Relaxed structures: ScCd4

In ScCd4, every Cd atom was replaced by Zn or Ag. Each began in the structure of ScCd4, and the atoms and the lattice relaxed within its symmetry.

ScCd4 (I4/m), relaxed in PBEsol (VASP):
{"group": "I4/m", "cell": {"a": 6.744, "c": 4.564}, "sites": [["Cd", "8h", 0.0809, 0.2988, 0.5], ["Sc", "2a", 0, 0, 0]]}

ScAg4 (I4/m), held on the lattice of ScCd4, relaxed in PBEsol (VASP):
{"group": "I4/m", "cell": {"a": 6.744, "c": 4.564}, "sites": [["Ag", "8h", 0.0913, 0.2982, 0.5], ["Sc", "2a", 0, 0, 0]]}
